Relaxed structures: Cd8S7Se

One point defect at a time was put into Cd8S7Se: S vacancy (site 2 of 3); S vacancy (site 3 of 3); Cd vacancy (site 4 of 4). The perfect cell has 32 atoms. Its lattice was held, and the atoms relaxed.

Cd8S7Se (Cmmm), relaxed in r2SCAN (VASP):
{"group": "Cmmm", "cell": {"a": 7.767, "b": 21.954, "c": 3.882}, "sites": [["Cd", "4e", 0.25, 0.25, 0], ["Cd", "4g", 0.2419, 0.5, 0], ["Cd", "4j", 0, 0.1275, 0.5], ["Cd", "4j", 0, 0.3742, 0.5], ["S", "2c", 0, 0.5, 0.5], ["S", "4j", 0, 0.2491, 0.5], ["S", "8p", 0.2471, 0.3741, 0], ["Se", "2d", 0, 0, 0.5]]}

A neutral S vacancy (site 2 of 3) in Cd8S7Se (Cmmm), 32-atom cell, relaxed in r2SCAN (VASP):
31
Lattice="0 0 -7.7644 -7.7668 0 0 -3.8834 10.9772 0" pbc="T T T"
S -5.768 2.84 -7.729
S -1.999 2.84 -7.729
S -9.728 8.143 -7.738
S -5.806 8.143 -7.738
Se -7.767 0.053 -5.823
Cd -3.883 2.626 -5.823
Cd -7.767 2.824 -5.823
S -7.767 5.483 -5.823
Cd -7.767 8.186 -5.823
Cd -3.883 8.256 -5.823
S -7.767 10.914 -5.823
S -5.768 2.84 -3.917
S -1.999 2.84 -3.917
S -9.728 8.143 -3.909
S -5.806 8.143 -3.909
Cd -9.65 10.976 -3.882
Cd -5.884 10.976 -3.882
Cd -9.67 5.491 -3.837
Cd -5.863 5.491 -3.837
Se -7.767 0.034 -1.941
Cd -7.767 2.794 -1.941
Cd -3.883 2.776 -1.941
S -7.767 5.47 -1.941
S -3.883 5.498 -1.941
Cd -7.767 8.234 -1.941
Cd -3.883 8.173 -1.941
S -7.767 10.962 -1.941
Cd -9.67 5.491 -0.045
Cd -5.863 5.491 -0.045
Cd -9.65 10.976 0
Cd -5.884 10.976 0

A neutral S vacancy (site 2 of 3) in Cd8S7Se (Cmmm), 32-atom cell, relaxed in PBEsol (VASP):
31
Lattice="0 0 -7.6854 -7.6923 0 0 -3.8462 10.868 0" pbc="T T T"
Cd -5.709 -0.001 -7.685
Cd -1.983 -0.001 -7.685
S -9.639 8.065 -7.656
S -5.746 8.065 -7.656
S -5.711 2.808 -7.65
S -1.982 2.808 -7.65
Se -7.692 0.056 -5.764
Cd -3.846 2.594 -5.764
Cd -7.692 2.797 -5.764
S -7.692 5.43 -5.764
Cd -7.692 8.105 -5.764
Cd -3.846 8.181 -5.764
S -7.692 10.8 -5.764
S -5.711 2.808 -3.879
S -1.982 2.808 -3.879
S -9.639 8.065 -3.872
S -5.746 8.065 -3.872
Cd -5.709 -0.001 -3.843
Cd -1.983 -0.001 -3.843
Cd -9.577 5.436 -3.797
Cd -5.808 5.436 -3.797
Se -7.692 0.039 -1.921
Cd -3.846 2.745 -1.921
Cd -7.692 2.769 -1.921
S -7.692 5.42 -1.921
S -3.846 5.441 -1.921
Cd -3.846 8.093 -1.921
Cd -7.692 8.153 -1.921
S -7.692 10.844 -1.921
Cd -9.577 5.436 -0.045
Cd -5.808 5.436 -0.045

A neutral S vacancy (site 3 of 3) in Cd8S7Se (Cmmm), 32-atom cell, relaxed in r2SCAN (VASP):
31
Lattice="0 0 -7.7644 -7.7668 0 0 -3.8834 10.9772 0" pbc="T T T"
S -5.796 2.722 -7.661
S -1.996 2.726 -7.666
Cd -5.839 5.494 -7.709
Cd -1.956 5.494 -7.709
S -9.679 8.266 -7.661
S -5.88 8.262 -7.666
Se -0.016 0.005 -5.824
Cd -3.897 2.856 -5.768
S -7.781 5.436 -5.787
S -3.897 5.552 -5.787
Cd -7.781 8.132 -5.768
Cd -7.781 2.785 -5.735
Cd -3.898 8.203 -5.735
Cd -5.311 0.005 -4.331
Cd -2.447 0.005 -4.278
S -5.789 2.803 -3.825
S -2.011 2.803 -3.83
Cd -5.839 5.492 -3.815
Cd -1.956 5.496 -3.815
S -9.672 8.186 -3.825
S -5.894 8.185 -3.83
Se -0.015 0.005 -2.228
Cd -3.899 2.726 -1.868
Cd -7.782 2.77 -1.919
Cd -3.898 8.218 -1.919
Cd -7.782 8.262 -1.868
S -7.781 5.437 -1.849
S -3.898 5.551 -1.849
S -3.895 0.005 -1.683
Cd -5.983 0.005 -0.19
Cd -1.808 0.005 -0.19

A neutral S vacancy (site 3 of 3) in Cd8S7Se (Cmmm), 32-atom cell, relaxed in PBEsol (VASP):
31
Lattice="0 0 -7.6854 -7.6923 0 0 -3.8462 10.868 0" pbc="T T T"
S -5.74 2.681 -7.585
S -1.975 2.691 -7.595
Cd -5.785 5.441 -7.629
Cd -1.939 5.438 -7.629
S -9.586 8.197 -7.585
S -5.821 8.188 -7.595
Se -0.027 0.005 -5.767
Cd -7.707 2.763 -5.678
Cd -3.86 2.789 -5.707
S -7.705 5.393 -5.735
S -3.859 5.486 -5.735
Cd -7.706 8.089 -5.707
Cd -3.861 8.116 -5.678
Cd -5.301 0.005 -4.222
Cd -2.398 0.005 -4.184
S -5.737 2.771 -3.786
S -1.989 2.769 -3.793
Cd -5.785 5.438 -3.784
Cd -1.939 5.44 -3.784
S -9.583 8.107 -3.786
S -5.836 8.11 -3.793
Se -7.69 0.005 -2.265
Cd -7.708 2.747 -1.888
Cd -3.862 8.131 -1.888
Cd -3.862 2.709 -1.849
S -7.709 5.388 -1.833
S -3.863 5.491 -1.833
Cd -7.708 8.17 -1.849
S -3.849 0.005 -1.691
Cd -5.923 0.005 -0.182
Cd -1.78 0.005 -0.191

A neutral Cd vacancy (site 4 of 4) in Cd8S7Se (Cmmm), 32-atom cell, spin-polarized, relaxed in r2SCAN (VASP):
31
Lattice="0 0 -7.7644 -7.7668 0 0 -3.8834 10.9772 0" pbc="T T T"
Cd -5.733 0.047 -7.743
Cd -2.033 0.047 -7.743
Cd -5.807 5.461 -7.742
Cd -1.96 5.461 -7.742
Cd -7.767 2.815 -5.823
S -7.767 5.503 -5.823
S -3.883 5.581 -5.823
Cd -7.767 8.222 -5.823
Cd -3.883 8.153 -5.823
S -7.767 10.854 -5.823
Se -3.883 10.945 -5.823
Cd -5.733 0.047 -3.903
Cd -2.033 0.047 -3.903
Cd -5.807 5.461 -3.904
Cd -1.96 5.461 -3.904
S -9.692 8.222 -3.863
S -5.842 8.222 -3.863
S -5.901 2.756 -3.805
S -1.866 2.756 -3.805
S -3.883 0.021 -1.941
Cd -7.767 2.813 -1.941
Cd -3.883 2.771 -1.941
S -3.883 5.48 -1.941
S -7.767 5.556 -1.941
Cd -3.883 8.145 -1.941
Cd -7.767 8.211 -1.941
Se -3.883 10.886 -1.941
S -5.901 2.756 -0.077
S -1.866 2.756 -0.077
S -9.692 8.222 -0.019
S -5.842 8.222 -0.019

A neutral Cd vacancy (site 4 of 4) in Cd8S7Se (Cmmm), 32-atom cell, spin-polarized, relaxed in PBEsol (VASP) (doubtful):
31
Lattice="0 0 -7.6854 -7.6923 0 0 -3.8462 10.868 0" pbc="T T T"
Cd -5.68 0.044 -7.667
Cd -2.013 0.044 -7.667
Cd -5.754 5.409 -7.666
Cd -1.938 5.409 -7.666
Cd -7.692 2.788 -5.764
S -7.692 5.454 -5.764
S -3.846 5.525 -5.764
Cd -7.692 8.142 -5.764
Cd -3.846 8.071 -5.764
S -7.692 10.748 -5.764
Se -3.846 10.828 -5.764
Cd -5.68 0.044 -3.861
Cd -2.013 0.044 -3.861
Cd -5.754 5.409 -3.862
Cd -1.938 5.409 -3.862
S -5.847 2.727 -3.77
S -1.845 2.727 -3.77
S -9.597 8.142 -3.819
S -5.788 8.142 -3.819
S -3.846 0.034 -1.921
Cd -3.846 2.741 -1.921
Cd -7.692 2.782 -1.921
S -3.846 5.415 -1.921
S -7.692 5.499 -1.921
Cd -7.692 8.132 -1.921
Cd -3.846 8.06 -1.921
Se -3.846 10.775 -1.921
S -5.847 2.727 -0.073
S -1.845 2.727 -0.073
S -9.597 8.142 -0.023
S -5.788 8.142 -0.023
